Relaxed structures: RuCoAl

One point defect at a time was put into RuCoAl: Ru-on-Al antisite; Co vacancy; Al-on-Co antisite. The perfect cell has 24 atoms. Its lattice was held, and the atoms relaxed.

RuCoAl (F-43m), spin-polarized, relaxed in r2SCAN:
{"group": "F-43m", "cell": {"a": 5.717}, "sites": [["Al", "4d", 0.25, 0.25, 0.75], ["Co", "4c", 0.25, 0.25, 0.25], ["Ru", "4b", 0, 0, 0.5]]}

A neutral Ru-on-Al antisite in RuCoAl (F-43m), 24-atom cell, spin-polarized, relaxed in r2SCAN:
{"group": "F-43m", "cell": {"a": 11.435}, "sites": [["Al", "4a", 0, 0, 0], ["Al", "24g", 0.0032, 0.25, 0.25], ["Co", "4c", 0.25, 0.25, 0.25], ["Co", "4d", 0.25, 0.25, 0.75], ["Co", "24f", 0, 0, 0.2444], ["Ru", "4b", 0, 0, 0.5], ["Ru", "16e", 0.1223, 0.1223, 0.3777], ["Ru", "16e", 0.1264, 0.1264, 0.8736]]}

A neutral Ru-on-Al antisite in RuCoAl (F-43m), 24-atom cell, spin-polarized, relaxed in PBEsol:
{"group": "F-43m", "cell": {"a": 11.308}, "sites": [["Al", "4a", 0, 0, 0], ["Al", "24g", 0.0042, 0.25, 0.25], ["Co", "4c", 0.25, 0.25, 0.25], ["Co", "4d", 0.25, 0.25, 0.75], ["Co", "24f", 0, 0, 0.2437], ["Ru", "4b", 0, 0, 0.5], ["Ru", "16e", 0.1214, 0.1214, 0.3786], ["Ru", "16e", 0.1263, 0.1263, 0.8737]]}

A neutral Co vacancy in RuCoAl (F-43m), 24-atom cell, spin-polarized, relaxed in r2SCAN:
{"group": "F-43m", "cell": {"a": 11.435}, "sites": [["Al", "4c", 0.25, 0.25, 0.25], ["Al", "4d", 0.25, 0.25, 0.75], ["Al", "24f", 0, 0, 0.2545], ["Co", "4b", 0, 0, 0.5], ["Co", "24g", 0.0028, 0.25, 0.25], ["Ru", "16e", 0.1224, 0.1224, 0.1224], ["Ru", "16e", 0.1261, 0.1261, 0.6261]]}

A neutral Co vacancy in RuCoAl (F-43m), 24-atom cell, spin-polarized, relaxed in PBEsol:
{"group": "F-43m", "cell": {"a": 11.308}, "sites": [["Al", "4c", 0.25, 0.25, 0.25], ["Al", "4d", 0.25, 0.25, 0.75], ["Al", "24f", 0, 0, 0.2511], ["Co", "4b", 0, 0, 0.5], ["Co", "24g", 0.0005, 0.25, 0.75], ["Ru", "16e", 0.1254, 0.1254, 0.6254], ["Ru", "16e", 0.1256, 0.1256, 0.1256]]}

A neutral Al-on-Co antisite in RuCoAl (F-43m), 24-atom cell, spin-polarized, relaxed in r2SCAN:
{"group": "F-43m", "cell": {"a": 11.435}, "sites": [["Al", "4a", 0, 0, 0], ["Al", "4c", 0.25, 0.25, 0.25], ["Al", "4d", 0.25, 0.25, 0.75], ["Al", "24f", 0, 0, 0.2483], ["Co", "4b", 0, 0, 0.5], ["Co", "24g", 0.003, 0.25, 0.75], ["Ru", "16e", 0.1243, 0.1243, 0.6243], ["Ru", "16e", 0.1287, 0.1287, 0.1287]]}

A neutral Al-on-Co antisite in RuCoAl (F-43m), 24-atom cell, spin-polarized, relaxed in PBEsol:
{"group": "F-43m", "cell": {"a": 11.308}, "sites": [["Al", "4a", 0, 0, 0], ["Al", "4c", 0.25, 0.25, 0.25], ["Al", "4d", 0.25, 0.25, 0.75], ["Al", "24f", 0, 0, 0.2504], ["Co", "4b", 0, 0, 0.5], ["Co", "24g", 0.0027, 0.25, 0.75], ["Ru", "16e", 0.125, 0.125, 0.625], ["Ru", "16e", 0.1283, 0.1283, 0.1283]]}
